Crystal record: Y6As5Bi (C2/m)

The starting structure is a calculated one from the Alexandria database (agm006121382).

Our DFT code relaxed the cell in r2SCAN, with our DFT code's soft PAW datasets, plane waves to 500 eV, Gaussian smearing of 0.1 eV. A copy was also relaxed with PBEsol (our DFT code) and the machine-learned potential MACE-MPA-0.

Computing times, on virtual CPUs of a shared AMD EPYC server
Method | k-points | One run
r2SCAN (our DFT code) | 6×6×5 | 86 s on 2 CPUs
r2SCAN (VASP) | 6×6×5 | not given
PBEsol (our DFT code) | 6×6×5 | 1.7 min on 1 CPU
r2SCAN+SOC (our DFT code) | 6×6×5 | 83 s on 6 CPUs
HSE06 (our DFT code) | 6×6×5 | 70 s on 12 CPUs
MACE-MPA-0 | n/a | under 1 s on 1 CPU
One run is the wall time to compute the 12-atom cell from scratch, at fixed geometry with those k-points, plus any analysis of its bands, orbitals and charges, which differs between methods.

The density of states is a broadened average over interpolated bands, and can be 20% or more from the value at the Fermi level itself.

data_Y6As5Bi
_symmetry_space_group_name_H-M 'C2/m'
_symmetry_Int_Tables_number 12
_cell_length_a 7.244
_cell_length_b 12.535
_cell_length_c 7.234
_cell_angle_alpha 90
_cell_angle_beta 109.51
_cell_angle_gamma 90
loop_
_atom_site_label
_atom_site_fract_x
_atom_site_fract_y
_atom_site_fract_z
As1 0 0.5 0.5
As2 0 0.3332 0
As3 0 0.1638 0.5
Y1 0.7388 0 0.2561
Y2 0.259 0.1734 0.2565
Bi1 0 0 0

Formation energy (eV/atom): r2SCAN gives −1.697, PBEsol gives −1.461, MACE-MPA-0 gives −1.424
Volume per atom (Å³): r2SCAN gives 25.80, PBEsol gives 24.77, MACE-MPA-0 gives 26.00
Bulk modulus (GPa): PBEsol gives 78, MACE-MPA-0 gives 71
Density of states within 0.4 eV of E_F (states/eV per atom): r2SCAN gives 0.10, PBEsol gives 0.15
Shear modulus (GPa): PBEsol gives 49, MACE-MPA-0 gives 46
Debye temperature from elasticity (K): PBEsol gives 316, MACE-MPA-0 gives 308

It has no band gap in r2SCAN, and the states at the Fermi level are mainly Y d and As p. It has none in HSE06 either.

At 0 K, PBEsol finds no imaginary vibration at the zone centre.